Relaxed structures: MgTe

One point defect at a time was put into MgTe: Mg vacancy; Te vacancy. The perfect cell has 24 atoms. Its lattice was held, and the atoms relaxed.

MgTe (P6422), relaxed in r2SCAN (VASP):
{"group": "P6_422", "cell": {"a": 4.446, "c": 10.504}, "sites": [["Mg", "3d", 0, 0.5, "5/6"], ["Te", "3c", 0, 0.5, "1/3"]]}

MgTe (P6422), relaxed in LDA (SIESTA):
{"group": "P6_422", "cell": {"a": 4.373, "c": 10.465}, "sites": [["Mg", "3d", 0, 0.5, "5/6"], ["Te", "3c", 0, 0.5, "1/3"]]}

A neutral Mg vacancy in MgTe (P6422), 24-atom cell, spin-polarized, relaxed in r2SCAN (VASP):
{"group": "C222", "cell": {"a": 8.891, "b": 15.4, "c": 10.504}, "sites": [["Mg", "2a", 0, 0, 0], ["Mg", "4k", 0.25, 0.25, 0.0038], ["Mg", "8l", 0.124, 0.379, 0.6721], ["Mg", "8l", 0.1247, 0.1291, 0.335], ["Te", "2c", 0, 0.5, 0.5], ["Te", "2d", 0, 0, 0.5], ["Te", "4k", 0.25, 0.25, 0.5086], ["Te", "8l", 0.1237, 0.126, 0.8344], ["Te", "8l", 0.1277, 0.3749, 0.1698]]}

A neutral Mg vacancy in MgTe (P6422), 24-atom cell, spin-polarized, relaxed in PBE (VASP) (doubtful):
{"group": "C222", "cell": {"a": 8.945, "b": 15.493, "c": 10.538}, "sites": [["Mg", "2c", 0, 0.5, 0.5], ["Mg", "4k", 0.25, 0.25, 0.4923], ["Mg", "8l", 0.1237, 0.1213, 0.8272], ["Mg", "8l", 0.1259, 0.3714, 0.1655], ["Te", "2a", 0, 0, 0], ["Te", "2b", 0, 0.5, 0], ["Te", "4k", 0.25, 0.25, 0.9917], ["Te", "8l", 0.1231, 0.3727, 0.6651], ["Te", "8l", 0.1276, 0.122, 0.3317]]}

A neutral Mg vacancy in MgTe (P6422), 24-atom cell, spin-polarized, relaxed in LDA (SIESTA) (doubtful):
{"group": "C222", "cell": {"a": 8.746, "b": 15.149, "c": 10.465}, "sites": [["Mg", "2d", 0, 0, 0.5], ["Mg", "4k", 0.25, 0.25, 0.515], ["Mg", "8l", 0.1217, 0.3761, 0.1751], ["Mg", "8l", 0.1338, 0.1247, 0.8328], ["Te", "2a", 0, 0, 0], ["Te", "2b", 0, 0.5, 0], ["Te", "4k", 0.25, 0.25, 0.0051], ["Te", "8l", 0.119, 0.1309, 0.3343], ["Te", "8l", 0.1246, 0.388, 0.6589]]}

A neutral Te vacancy in MgTe (P6422), 24-atom cell, relaxed in r2SCAN (VASP):
23
Lattice="8.8911 0 0 -4.4455 7.6999 0 0 0 10.5038" pbc="T T T"
Te -1.125 5.675 -0.001
Te 3.314 5.873 0.013
Mg 3.317 1.937 1.771
Mg 7.771 1.917 1.766
Mg 1.089 5.784 1.762
Mg 5.545 5.773 1.766
Te 2.128 0.055 3.519
Te 4.519 3.8 3.533
Te 6.66 0.026 3.588
Te -0.032 3.838 3.578
Mg 3.298 5.681 5.234
Mg -1.092 5.895 5.242
Mg 0.909 1.894 5.424
Mg 5.82 2.015 5.466
Te 3.338 1.911 6.996
Te 1.101 5.753 7.04
Te 5.543 5.776 7.018
Mg 6.777 0.148 8.612
Mg -0.229 3.655 8.57
Mg 4.312 3.882 8.794
Mg -2.144 7.673 8.803
Te 1.073 1.934 10.449
Te 5.563 1.935 10.458

A neutral Te vacancy in MgTe (P6422), 24-atom cell, relaxed in PBE (VASP):
23
Lattice="8.9451 0 0 -4.4726 7.7467 0 0 0 10.5378" pbc="T T T"
Te -1.13 5.698 0.001
Te 3.336 5.925 0.015
Mg 3.336 1.948 1.769
Mg 7.823 1.92 1.772
Mg 1.098 5.82 1.775
Mg 5.581 5.804 1.772
Te 2.126 0.062 3.529
Te 4.555 3.816 3.543
Te 6.698 0.032 3.615
Te -0.037 3.858 3.6
Mg 3.315 5.702 5.248
Mg -1.084 5.955 5.256
Mg 0.893 1.892 5.462
Mg 5.895 2.064 5.505
Te 3.363 1.916 7.01
Te 5.582 5.801 7.041
Te 1.112 5.78 7.072
Mg 6.84 0.161 8.619
Mg -0.283 3.661 8.577
Mg 4.309 3.904 8.825
Mg -2.144 7.715 8.834
Te 5.603 1.95 10.482
Te 1.075 1.951 10.467
